Relaxed structures: ScRuP

The amount of Hf in ScRuP was varied, by putting it in place of one Sc atom in cells of 27 and 18 atoms. In each cell the atoms and the lattice relaxed.

Hf substituting for Sc in ScRuP (P-62m), 11.1% Hf, relaxed in PBE (VASP):
27
Lattice="-3.2743 -5.6671 -3.6504 -3.2743 5.6671 -3.6504 6.5484 0 -3.6502" pbc="T T T"
P -0.113 0 -9.121
Ru 0.797 -1.377 -7.363
Ru 0.797 1.377 -7.363
P -3.266 -1.896 -7.288
P -3.266 1.896 -7.288
Ru -1.601 0 -7.174
Sc 1.905 -3.312 -5.476
Sc -1.334 -2.337 -5.465
Hf -3.893 0 -5.475
P 0.092 0 -5.478
Sc 2.725 0 -5.498
Sc -1.334 2.337 -5.465
Sc 1.905 3.312 -5.476
P -3.28 -1.901 -3.66
P 3.273 -1.879 -3.655
Ru -1.601 0 -3.737
Ru 4.955 0 -3.689
P -3.28 1.901 -3.66
P 3.273 1.879 -3.655
Ru -2.469 -4.293 -3.613
Ru 0.797 -1.379 -3.623
Ru 0.797 1.379 -3.623
Ru -2.469 4.293 -3.613
Sc -1.348 -2.314 -1.838
P 0.013 0 -1.819
Sc 2.721 0 -1.806
Sc -1.348 2.314 -1.838

Hf substituting for Sc in ScRuP (P-62m), 16.7% Hf, relaxed in PBE (VASP):
{"group": "Amm2", "cell": {"a": 7.314, "b": 11.319, "c": 6.548}, "sites": [["Hf", "2a", 0, 0, 0.4106], ["P", "2a", 0, 0, 0.0108], ["P", "2b", 0.5, 0, 0.9825], ["P", "8f", 0.2495, 0.1668, 0.5004], ["Ru", "4c", 0.2329, 0, 0.7561], ["Ru", "8f", 0.2581, 0.1215, 0.1236], ["Sc", "2b", 0.5, 0, 0.4141], ["Sc", "4d", 0, 0.2072, 0.7952], ["Sc", "4e", 0.5, 0.2056, 0.7916]]}
